Relaxed structures from a DFT study of Si on Mo's site in MoS2 (R3m)

They can include metastable forms and reference structures, such as a clean host or a free molecule. Learned potentials proposed many of the starting structures, and made any amorphous part.

A periodic cell (Mo15S32Si, charge +1, net moment 1 μB), relaxed in HSE06:
48
Lattice="6.3508 -3.6667 -6.1949 0 7.3333 -6.1949 6.3508 3.6667 6.1949" pbc="T T T"
Si 6.353 3.25 -12.028
S 6.352 -1.623 -7.884
S 4.739 1.031 -7.791
S 7.964 1.033 -7.791
S 3.138 3.709 -7.701
S 6.352 3.719 -7.708
S 9.565 3.71 -7.7
S 4.766 6.407 -7.716
S 7.938 6.407 -7.715
S 1.478 6.514 -7.509
S 11.229 6.517 -7.508
Mo 3.174 1.85 -6.194
Mo 6.352 1.858 -6.22
Mo 9.531 1.85 -6.193
Mo 4.749 4.596 -6.164
Mo 7.956 4.596 -6.164
Mo 6.352 7.33 -6.177
Mo 1.579 4.52 -6.104
Mo 11.126 4.521 -6.103
Mo 3.256 7.326 -6.148
Mo 9.449 7.328 -6.147
S 6.352 -1.951 -4.938
S 4.787 0.894 -4.698
S 7.917 0.893 -4.699
S 6.352 3.662 -4.653
S 3.199 3.628 -4.603
S 9.505 3.628 -4.603
S 4.796 6.414 -4.609
S 7.909 6.415 -4.609
S 1.674 6.372 -4.516
S 11.031 6.373 -4.515
S 3.2 1.797 -1.569
S 9.502 1.798 -1.568
S 6.351 1.825 -1.541
S 4.772 4.601 -1.534
S 7.93 4.6 -1.534
S 6.351 7.336 -1.48
Mo 1.593 2.833 -0.144
Mo 11.11 2.832 -0.141
Mo 4.758 2.753 -0.018
Mo 7.946 2.754 -0.018
Mo 6.352 5.484 0.028
S 3.141 1.864 1.488
S 6.351 1.853 1.529
S 9.562 1.865 1.49
S 4.748 4.56 1.542
S 7.956 4.56 1.542
S 6.353 7.264 1.614

A periodic cell (Mo15S32Si, charge +1, net moment 1 μB), relaxed in DD-RSH-CAM:
48
Lattice="6.3508 -3.6667 -6.1949 0 7.3333 -6.1949 6.3508 3.6667 6.1949" pbc="T T T"
S 4.766 0.948 -7.751
S 7.942 0.948 -7.751
S 9.508 3.657 -7.75
S 4.784 6.41 -7.751
S 7.924 6.409 -7.751
S 6.354 -1.837 -7.681
S 3.199 3.657 -7.75
S 6.354 3.672 -7.724
S 1.563 6.436 -7.67
S 11.145 6.436 -7.671
Mo 4.739 -0.844 -6.199
Mo 7.97 -0.844 -6.199
Mo 3.184 1.836 -6.198
Mo 6.355 1.832 -6.197
Mo 1.639 4.526 -6.197
Mo 11.07 4.526 -6.198
Mo 4.765 4.589 -6.195
Mo 7.945 4.589 -6.196
Mo 3.257 7.32 -6.197
Mo 6.355 7.331 -6.196
Mo 9.453 7.32 -6.198
S 6.354 -1.846 -4.725
S 6.354 3.671 -4.666
S 1.566 6.432 -4.721
S 11.142 6.431 -4.721
S 4.765 0.945 -4.643
S 7.944 0.945 -4.643
S 3.198 3.655 -4.643
S 9.511 3.655 -4.643
S 4.785 6.411 -4.64
S 7.925 6.411 -4.64
S 3.177 1.84 -1.529
S 6.354 1.831 -1.544
S 9.53 1.841 -1.53
S 4.767 4.581 -1.541
S 7.941 4.581 -1.541
S 6.354 7.332 -1.53
Mo 4.777 2.75 -0.003
Mo 7.933 2.75 -0.004
Mo 3.175 5.502 -0.003
Mo 6.355 5.494 -0.004
Si 6.355 10.996 -0.005
S 3.179 1.843 1.525
S 6.355 1.832 1.539
S 9.53 1.842 1.524
S 4.769 4.581 1.535
S 7.94 4.58 1.535
S 6.354 7.33 1.523

A periodic cell (Mo15S32Si, net moment 2 μB), relaxed in DD-RSH-CAM:
48
Lattice="6.3508 -3.6667 -6.1949 0 7.3333 -6.1949 6.3508 3.6667 6.1949" pbc="T T T"
Si 6.326 3.337 -12.053
S 6.325 -1.621 -7.853
S 4.721 1.037 -7.772
S 7.931 1.036 -7.773
S 3.126 3.729 -7.7
S 6.327 3.734 -7.704
S 9.528 3.73 -7.701
S 4.744 6.435 -7.709
S 1.457 6.542 -7.51
S 11.202 6.547 -7.507
Mo 7.924 -0.812 -6.299
Mo 3.153 1.876 -6.184
Mo 6.328 1.878 -6.211
Mo 9.502 1.877 -6.186
Mo 4.73 4.619 -6.16
Mo 7.925 4.62 -6.16
Mo 1.56 4.548 -6.114
Mo 11.095 4.549 -6.114
Mo 3.227 7.345 -6.139
Mo 9.428 7.345 -6.138
S 6.328 -1.915 -4.892
S 4.759 0.935 -4.68
S 7.897 0.934 -4.682
S 3.174 3.662 -4.603
S 6.328 3.686 -4.645
S 9.481 3.662 -4.604
S 4.772 6.435 -4.602
S 7.883 6.435 -4.601
S 1.629 6.4 -4.532
S 11.026 6.4 -4.53
S 7.911 -0.897 -1.514
S 3.167 1.838 -1.543
S 9.487 1.839 -1.541
S 6.328 1.85 -1.527
S 4.744 4.619 -1.524
S 7.91 4.619 -1.522
S 6.327 7.362 -1.486
Mo 11.082 2.856 -0.103
Mo 6.328 0.022 0.028
Mo 4.741 2.779 -0.001
Mo 7.914 2.779 0
Mo 6.327 5.516 0.029
S 3.117 1.897 1.505
S 6.327 1.873 1.544
S 9.538 1.897 1.506
S 4.728 4.595 1.548
S 7.925 4.596 1.55
S 6.327 7.305 1.6

A periodic cell (Mo15S32Si, charge -1, net moment 1 μB), relaxed in DD-RSH-CAM:
48
Lattice="6.3508 -3.6667 -6.1949 0 7.3333 -6.1949 6.3508 3.6667 6.1949" pbc="T T T"
S 7.942 0.939 -7.75
S 4.775 0.96 -7.75
S 9.51 3.656 -7.751
S 7.915 6.399 -7.761
S 6.359 -1.831 -7.667
S 3.186 3.67 -7.747
S 6.35 3.678 -7.725
S 11.153 6.421 -7.654
S 1.522 6.45 -7.658
Mo 4.767 -0.83 -6.199
Mo 6.359 1.839 -6.2
Mo 9.507 1.845 -6.197
Mo 3.198 1.851 -6.198
Mo 4.756 4.591 -6.199
Mo 7.947 4.586 -6.198
Mo 6.361 7.316 -6.198
Mo 9.432 7.291 -6.198
S 6.358 -1.834 -4.733
S 3.188 3.669 -4.65
S 6.35 3.676 -4.671
S 1.519 6.45 -4.739
S 4.766 6.42 -4.657
S 11.15 6.417 -4.741
S 7.941 0.938 -4.646
S 4.776 0.958 -4.648
S 9.511 3.655 -4.644
S 7.916 6.397 -4.634
S 4.765 -0.91 -1.543
S 3.198 1.849 -1.538
S 6.362 1.831 -1.531
S 9.551 1.835 -1.519
S 4.761 4.587 -1.531
S 7.953 4.582 -1.532
S 6.353 7.309 -1.536
Mo 3.23 0.034 0
Mo 7.948 2.749 -0.001
Mo 1.651 2.8 -0.002
Mo 4.779 2.754 0
Mo 6.361 5.486 -0.001
Mo 4.751 8.165 -0.003
Mo 7.946 8.191 -0.003
Si 6.35 10.969 -0.006
S 3.199 1.849 1.539
S 6.364 1.828 1.531
S 9.551 1.834 1.515
S 4.761 4.587 1.531
S 7.956 4.581 1.532
S 6.354 7.309 1.532

A periodic cell (Mo15S32Si, charge -2), relaxed in DD-RSH-CAM:
48
Lattice="6.3508 -3.6667 -6.1949 0 7.3333 -6.1949 6.3508 3.6667 6.1949" pbc="T T T"
S 4.77 0.933 -7.765
S 7.932 0.934 -7.764
S 3.198 3.66 -7.763
S 9.504 3.66 -7.763
S 6.352 -1.862 -7.672
S 6.351 3.668 -7.739
S 1.553 6.432 -7.665
S 11.15 6.432 -7.666
Mo 3.204 1.845 -6.213
Mo 6.352 1.827 -6.213
Mo 9.5 1.845 -6.213
Mo 4.763 4.583 -6.212
Mo 7.941 4.583 -6.212
Mo 6.352 7.304 -6.211
S 6.352 -1.864 -4.753
S 1.552 6.43 -4.757
S 11.15 6.43 -4.757
S 4.77 0.933 -4.659
S 7.932 0.934 -4.659
S 3.198 3.658 -4.661
S 6.351 3.667 -4.683
S 9.505 3.658 -4.661
S 4.775 6.409 -4.665
S 7.929 6.409 -4.665
S 4.774 -0.923 -1.56
S 7.928 -0.924 -1.56
S 3.186 1.837 -1.544
S 6.35 1.825 -1.541
S 9.516 1.837 -1.545
S 4.755 4.588 -1.544
S 7.947 4.588 -1.545
S 6.351 7.325 -1.547
Mo 3.241 0.011 -0.014
Mo 9.462 0.011 -0.015
Mo 1.633 2.8 -0.016
Mo 4.765 2.751 -0.015
Mo 7.938 2.751 -0.016
Mo 11.07 2.8 -0.016
Mo 6.352 5.498 -0.017
Mo 4.737 8.183 -0.018
Mo 7.966 8.183 -0.018
S 3.188 1.838 1.516
S 6.352 1.825 1.512
S 9.514 1.838 1.515
S 4.755 4.588 1.513
S 7.948 4.588 1.513
S 6.351 7.323 1.512
Si 6.351 3.667 6.178

A periodic cell (Mo15S32Si, charge +2), relaxed in DD-RSH-CAM:
48
Lattice="6.3508 -3.6667 -6.1949 0 7.3333 -6.1949 6.3508 3.6667 6.1949" pbc="T T T"
Si 6.352 3.255 -11.935
S 6.352 -1.603 -7.908
S 4.732 1.042 -7.798
S 7.971 1.043 -7.797
S 3.121 3.714 -7.69
S 6.351 3.716 -7.71
S 9.582 3.715 -7.69
S 4.768 6.402 -7.718
S 7.935 6.401 -7.718
S 1.459 6.545 -7.485
S 11.243 6.545 -7.485
Mo 6.352 1.851 -6.226
Mo 4.75 4.592 -6.163
Mo 7.955 4.593 -6.163
Mo 3.252 7.305 -6.158
Mo 9.451 7.304 -6.159
Mo 1.558 4.528 -6.09
Mo 11.146 4.528 -6.09
S 6.353 -1.926 -4.922
S 4.783 0.889 -4.709
S 7.921 0.888 -4.71
S 6.352 3.654 -4.653
S 3.192 3.624 -4.603
S 9.512 3.624 -4.603
S 4.798 6.413 -4.611
S 7.906 6.413 -4.61
S 1.696 6.366 -4.482
S 11.008 6.366 -4.482
S 3.188 1.796 -1.583
S 6.352 1.825 -1.559
S 9.516 1.798 -1.582
S 4.778 4.595 -1.543
S 7.925 4.595 -1.543
S 6.351 7.343 -1.483
Mo 1.584 2.844 -0.165
Mo 11.121 2.845 -0.164
Mo 6.353 0.014 0.014
Mo 4.761 2.746 -0.029
Mo 7.943 2.747 -0.029
Mo 3.192 5.509 0
Mo 6.352 5.486 0.025
Mo 9.513 5.508 0
S 3.131 1.859 1.47
S 6.352 1.859 1.529
S 9.574 1.858 1.469
S 4.753 4.547 1.54
S 7.951 4.547 1.54
S 6.352 7.25 1.628

A periodic cell (Mo15S32Si, charge +1, net moment 1 μB), relaxed in DD-RSH-CAM:
48
Lattice="6.3508 -3.6667 -6.1949 0 7.3333 -6.1949 6.3508 3.6667 6.1949" pbc="T T T"
Si 6.353 3.252 -12.027
S 6.351 -1.624 -7.887
S 4.739 1.031 -7.79
S 7.964 1.033 -7.79
S 3.138 3.709 -7.701
S 6.352 3.719 -7.707
S 9.565 3.71 -7.7
S 4.766 6.407 -7.715
S 7.939 6.408 -7.714
S 1.477 6.513 -7.509
S 11.229 6.516 -7.508
Mo 3.173 1.85 -6.194
Mo 9.532 1.85 -6.193
Mo 6.352 1.857 -6.219
Mo 4.748 4.596 -6.164
Mo 7.957 4.596 -6.163
Mo 6.352 7.331 -6.177
Mo 1.582 4.521 -6.103
Mo 11.123 4.521 -6.102
Mo 3.255 7.327 -6.149
Mo 9.45 7.328 -6.148
S 6.352 -1.948 -4.938
S 4.787 0.893 -4.699
S 7.917 0.892 -4.7
S 6.352 3.663 -4.653
S 3.2 3.627 -4.603
S 9.504 3.628 -4.602
S 4.795 6.414 -4.61
S 7.91 6.415 -4.609
S 1.674 6.372 -4.515
S 11.031 6.373 -4.514
S 3.2 1.797 -1.57
S 9.502 1.799 -1.569
S 6.351 1.825 -1.54
S 4.773 4.601 -1.533
S 7.93 4.6 -1.533
S 6.351 7.338 -1.478
Mo 1.593 2.83 -0.145
Mo 11.11 2.83 -0.142
Mo 4.757 2.752 -0.019
Mo 7.947 2.753 -0.018
Mo 6.352 5.486 0.028
S 3.141 1.865 1.488
S 6.351 1.853 1.529
S 9.562 1.866 1.49
S 4.748 4.56 1.541
S 7.955 4.56 1.542
S 6.353 7.266 1.614
